Crystal record: NbMnB (Fmmm)

The starting structure is that of W2B (I4/mcm), with W replaced by equal parts of Nb and Mn in one ordered arrangement.

Structure relaxed by PBEsol in a DFT program. Also run on that structure: r2SCAN. Relaxed separately: the machine-learned potential PET-OMat-S.

Computing times, on virtual CPUs of a shared Intel Xeon (Granite Rapids) server
Method | k-points | One run
PBEsol | 10×10×10 | 1.9 min on 2 CPUs
r2SCAN | 10×10×10 | 2.6 min on 2 CPUs
PET-OMat-S | n/a | under 1 s on 1 CPU
One run is the wall time to compute the 6-atom cell from scratch, at fixed geometry with those k-points, plus any analysis of its bands, orbitals and charges, which differs between methods.

A machine-learned potential finds that this structure, once disturbed, distorts and gains at least 56 meV per atom. The density of states is a broadened average over interpolated bands, and can be 20% or more from the value at the Fermi level itself. The formation energy's elemental references include antiferromagnetic fcc Mn. Bulk NbMnB was computed with parallel spins. At its relaxed geometry under PBEsol, the lower of two antiparallel starts ends within 15 meV per magnetic atom, so the true order is left open.

data_NbMnB
_symmetry_space_group_name_H-M 'Fmmm'
_symmetry_Int_Tables_number 69
_cell_length_a 4.594
_cell_length_b 7.416
_cell_length_c 7.812
_cell_angle_alpha 90
_cell_angle_beta 90
_cell_angle_gamma 90
loop_
_atom_site_label
_atom_site_fract_x
_atom_site_fract_y
_atom_site_fract_z
B1 0.25 0.25 0.25
Mn1 0 0 0.324
Nb1 0 0.1655 0

At 0 K, PET-OMat-S finds it unstable, with imaginary vibration at the zone centre (down to 240i cm⁻¹).

Method | Formation energy (eV/atom) | Spin moment per atom (μB) | Volume per atom (Å³) | Density of states at E_F (states/eV per atom)
PBEsol | −0.262 | 0.28 | 11.09 | 0.79
PET-OMat-S | −0.180 | n/a | 11.57 | n/a
r2SCAN | n/a | 0.73 | n/a | 0.67

It has no band gap in PBEsol, and the states at the Fermi level are mainly Mn d and Nb d.